Relaxed structures: La3Cu3Sb4

The amount of Ge in La3Cu3Sb4 was varied, by putting it in place of one Sb atom in cells of 40 and 20 atoms. In each cell the atoms and the lattice relaxed.

La3Cu3Sb4 (I-43d), relaxed in WC (GPAW):
{"group": "I-43d", "cell": {"a": 9.76}, "sites": [["Cu", "12a", 0, 0.25, 0.375], ["La", "12b", 0, 0.25, 0.875], ["Sb", "16c", 0.08, 0.42, 0.58]]}

La3Cu3Sb4 (I-43d), relaxed in GAM (VASP):
{"group": "I-43d", "cell": {"a": 9.956}, "sites": [["Cu", "12a", 0, 0.25, 0.375], ["La", "12b", 0, 0.25, 0.875], ["Sb", "16c", 0.0842, 0.4158, 0.5842]]}

La3Cu3Sb4 (I-43d), relaxed in r2SCAN+D3(BJ)-ATM (our DFT code):
{"group": "I-43d", "cell": {"a": 9.84}, "sites": [["Cu", "12a", 0, 0.25, 0.375], ["La", "12b", 0, 0.25, 0.875], ["Sb", "16c", 0.0783, 0.4217, 0.5783]]}

Ge substituting for Sb in La3Cu3Sb4 (I-43d), 6.25% Ge, relaxed in r2SCAN (our DFT code) (doubtful):
{"group": "R3", "cell": {"a": 13.96, "c": 17.094}, "sites": [["Cu", "9b", 0.04, 0.1998, 0.2069], ["Cu", "9b", 0.0418, 0.2089, 0.7083], ["Cu", "9b", 0.0421, 0.8341, 0.4582], ["Cu", "9b", 0.0423, 0.8327, 0.9578], ["Ge", "3a", 0, 0, 0.1811], ["La", "9b", 0.1656, 0.4564, 0.2082], ["La", "9b", 0.166, 0.7081, 0.4579], ["La", "9b", 0.1684, 0.4599, 0.7096], ["La", "9b", 0.1689, 0.7078, 0.9569], ["Sb", "3a", 0, 0, 0.4235], ["Sb", "3a", 0, 0, 0.673], ["Sb", "3a", 0, 0, 0.925], ["Sb", "9b", 0.0502, 0.4475, 0.5259], ["Sb", "9b", 0.0514, 0.6029, 0.775], ["Sb", "9b", 0.0515, 0.6031, 0.2756], ["Sb", "9b", 0.0516, 0.4481, 0.0253]]}

Ge substituting for Sb in La3Cu3Sb4 (I-43d), 6.25% Ge, relaxed in PBEsol (our DFT code):
{"group": "R3", "cell": {"a": 13.756, "c": 16.829}, "sites": [["Cu", "9b", 0.0402, 0.201, 0.2071], ["Cu", "9b", 0.0419, 0.2089, 0.7083], ["Cu", "9b", 0.0421, 0.8328, 0.9578], ["Cu", "9b", 0.0422, 0.8341, 0.4581], ["Ge", "3a", 0, 0, 0.1795], ["La", "9b", 0.166, 0.4568, 0.2082], ["La", "9b", 0.1661, 0.7082, 0.4578], ["La", "9b", 0.168, 0.7077, 0.9569], ["La", "9b", 0.1681, 0.4598, 0.7095], ["Sb", "3a", 0, 0, 0.4207], ["Sb", "3a", 0, 0, 0.6705], ["Sb", "3a", 0, 0, 0.9226], ["Sb", "9b", 0.0518, 0.4456, 0.5267], ["Sb", "9b", 0.053, 0.606, 0.7759], ["Sb", "9b", 0.0531, 0.6064, 0.2764], ["Sb", "9b", 0.0533, 0.4463, 0.026]]}

Ge substituting for Sb in La3Cu3Sb4 (I-43d), 6.25% Ge, relaxed in GAM (VASP):
{"group": "R3", "cell": {"a": 14.037, "c": 17.23}, "sites": [["Cu", "9b", 0.0407, 0.2046, 0.2077], ["Cu", "9b", 0.0419, 0.8336, 0.4585], ["Cu", "9b", 0.0423, 0.8324, 0.9575], ["Cu", "9b", 0.0424, 0.2098, 0.7083], ["Ge", "3a", 0, 0, 0.1662], ["La", "9b", 0.1659, 0.4573, 0.2086], ["La", "9b", 0.1665, 0.7081, 0.4579], ["La", "9b", 0.169, 0.7076, 0.9579], ["La", "9b", 0.17, 0.4621, 0.7099], ["Sb", "3a", 0, 0, 0.4163], ["Sb", "3a", 0, 0, 0.6655], ["Sb", "3a", 0, 0, 0.9162], ["Sb", "9b", 0.0537, 0.2771, 0.3614], ["Sb", "9b", 0.0538, 0.7784, 0.1115], ["Sb", "9b", 0.0542, 0.7762, 0.6112], ["Sb", "9b", 0.055, 0.2777, 0.8615]]}

Ge substituting for Sb in La3Cu3Sb4 (I-43d), 6.25% Ge, relaxed in HSE06 (our DFT code):
{"group": "R3", "cell": {"a": 13.948, "c": 17.052}, "sites": [["Cu", "9b", 0.0404, 0.2013, 0.2072], ["Cu", "9b", 0.0418, 0.2088, 0.7082], ["Cu", "9b", 0.042, 0.8339, 0.458], ["Cu", "9b", 0.0422, 0.8328, 0.9579], ["Ge", "3a", 0, 0, 0.1809], ["La", "9b", 0.1654, 0.4563, 0.2079], ["La", "9b", 0.166, 0.7083, 0.458], ["La", "9b", 0.168, 0.4595, 0.7096], ["La", "9b", 0.1685, 0.708, 0.9569], ["Sb", "3a", 0, 0, 0.4225], ["Sb", "3a", 0, 0, 0.6722], ["Sb", "3a", 0, 0, 0.9243], ["Sb", "9b", 0.0511, 0.4469, 0.5262], ["Sb", "9b", 0.052, 0.4474, 0.0256], ["Sb", "9b", 0.0522, 0.6045, 0.2758], ["Sb", "9b", 0.0523, 0.6044, 0.7754]]}

Ge substituting for Sb in La3Cu3Sb4 (I-43d), 12.5% Ge, relaxed in r2SCAN (our DFT code):
{"group": "R3", "cell": {"a": 13.944, "c": 8.526}, "sites": [["Cu", "9b", 0.0399, 0.8402, 0.0863], ["Cu", "9b", 0.0422, 0.2091, 0.5845], ["Ge", "3a", 0, 0, 0.1354], ["La", "9b", 0.1662, 0.7092, 0.0818], ["La", "9b", 0.1684, 0.4603, 0.5859], ["Sb", "3a", 0, 0, 0.6481], ["Sb", "9b", 0.0504, 0.6024, 0.4495], ["Sb", "9b", 0.0518, 0.4494, 0.9508]]}

Ge substituting for Sb in La3Cu3Sb4 (I-43d), 12.5% Ge, relaxed in PBEsol (our DFT code):
{"group": "R3", "cell": {"a": 13.745, "c": 8.387}, "sites": [["Cu", "9b", 0.04, 0.8391, 0.086], ["Cu", "9b", 0.0421, 0.2089, 0.5848], ["Ge", "3a", 0, 0, 0.1392], ["La", "9b", 0.1661, 0.709, 0.0821], ["La", "9b", 0.1674, 0.4594, 0.5859], ["Sb", "3a", 0, 0, 0.6542], ["Sb", "9b", 0.0523, 0.6064, 0.4479], ["Sb", "9b", 0.0536, 0.4474, 0.9488]]}

Ge substituting for Sb in La3Cu3Sb4 (I-43d), 12.5% Ge, relaxed in WC (GPAW):
{"group": "R3", "cell": {"a": 13.768, "c": 8.405}, "sites": [["Cu", "9b", 0.04, 0.839, 0.086], ["Cu", "9b", 0.0422, 0.2089, 0.5848], ["Ge", "3a", 0, 0, 0.1401], ["La", "9b", 0.1663, 0.709, 0.0819], ["La", "9b", 0.1675, 0.4595, 0.5858], ["Sb", "3a", 0, 0, 0.6541], ["Sb", "9b", 0.0523, 0.6063, 0.4479], ["Sb", "9b", 0.0536, 0.4474, 0.9489]]}

Ge substituting for Sb in La3Cu3Sb4 (I-43d), 12.5% Ge, relaxed in GAM (VASP):
{"group": "R3", "cell": {"a": 14.025, "c": 8.583}, "sites": [["Cu", "9b", 0.0414, 0.836, 0.0848], ["Cu", "9b", 0.0427, 0.2098, 0.5849], ["Ge", "3a", 0, 0, 0.1593], ["La", "9b", 0.1678, 0.4601, 0.5854], ["La", "9b", 0.1686, 0.7087, 0.0803], ["Sb", "3a", 0, 0, 0.6667], ["Sb", "9b", 0.0538, 0.7762, 0.7774], ["Sb", "9b", 0.0548, 0.2771, 0.2785]]}

Ge substituting for Sb in La3Cu3Sb4 (I-43d), 12.5% Ge, relaxed in r2SCAN+D3(BJ)-ATM (our DFT code):
{"group": "R3", "cell": {"a": 13.874, "c": 8.48}, "sites": [["Cu", "9b", 0.04, 0.84, 0.0862], ["Cu", "9b", 0.0423, 0.209, 0.5846], ["Ge", "3a", 0, 0, 0.1368], ["La", "9b", 0.1665, 0.7092, 0.0816], ["La", "9b", 0.1683, 0.4602, 0.5859], ["Sb", "3a", 0, 0, 0.6494], ["Sb", "9b", 0.0508, 0.6032, 0.4492], ["Sb", "9b", 0.0521, 0.449, 0.9504]]}
